Relaxed structures: TaNb3P4

One point defect at a time was put into TaNb3P4: Nb vacancy (site 2 of 2); Nb-on-Ta antisite. The perfect cell has 32 atoms. Its lattice was held, and the atoms relaxed.

A neutral Nb vacancy (site 2 of 2) in TaNb3P4 (C2), 32-atom cell, relaxed in PBEsol (VASP):
{"group": "C2", "cell": {"a": 10.498, "b": 11.276, "c": 9.384, "beta": 116.64}, "sites": [["Nb", "2b", 0, 0.2496, 0.5], ["Nb", "4c", 0.0007, 0.7496, 0.7502], ["Nb", "4c", 0.124, 0.4995, 0.186], ["Nb", "4c", 0.1245, 0.0008, 0.4348], ["Nb", "4c", 0.1268, 0.5, 0.6914], ["Nb", "4c", 0.1298, 0.0026, 0.9369], ["P", "2a", 0, 0.6666, 0], ["P", "2b", 0, 0.6643, 0.5], ["P", "4c", 0.0021, 0.1713, 0.2491], ["P", "4c", 0.1221, 0.9178, 0.1827], ["P", "4c", 0.1253, 0.4181, 0.4359], ["P", "4c", 0.1265, 0.4108, 0.9379], ["P", "4c", 0.1268, 0.9176, 0.6861], ["P", "4c", 0.2472, 0.1716, 0.1261], ["P", "4c", 0.2497, 0.1657, 0.6256], ["Ta", "4c", 0.2483, 0.7489, 0.6218], ["Ta", "4c", 0.2489, 0.7493, 0.1245]]}

A neutral Nb-on-Ta antisite in TaNb3P4 (C2), 32-atom cell, relaxed in PBEsol (VASP):
32
Lattice="4.6961 -2.345 5.6381 4.6961 -2.345 -5.6381 -0.0164 9.384 0" pbc="T T T"
Ta 4.696 -2.345 -5.634
Ta 4.688 2.347 -5.634
P 4.692 0.001 -4.707
P 4.684 4.693 -4.71
Nb 3.521 -1.175 -2.817
Nb 5.863 1.177 -2.817
Nb 3.515 3.518 -2.818
Nb 5.853 5.868 -2.818
P 5.867 -1.169 -1.888
P 3.517 1.171 -1.888
P 5.859 3.523 -1.891
P 3.509 5.863 -1.891
Nb 7.044 -2.342 0
Ta 4.692 0.001 0.003
Nb 2.34 2.343 0
Nb 7.033 2.349 -0.002
Nb 4.684 4.693 0.002
Nb 2.335 7.037 -0.002
P 4.698 -2.346 0.93
P 2.347 -0.001 0.93
P 7.037 0.003 0.93
P 4.686 2.348 0.93
P 2.339 4.691 0.929
P 7.029 4.695 0.929
Nb 5.867 -1.168 2.822
Nb 3.517 1.17 2.822
Nb 5.86 3.523 2.821
Nb 3.508 5.863 2.821
P 3.513 3.517 3.749
P 5.855 5.869 3.749
P 3.52 -1.176 3.751
P 5.864 1.178 3.751
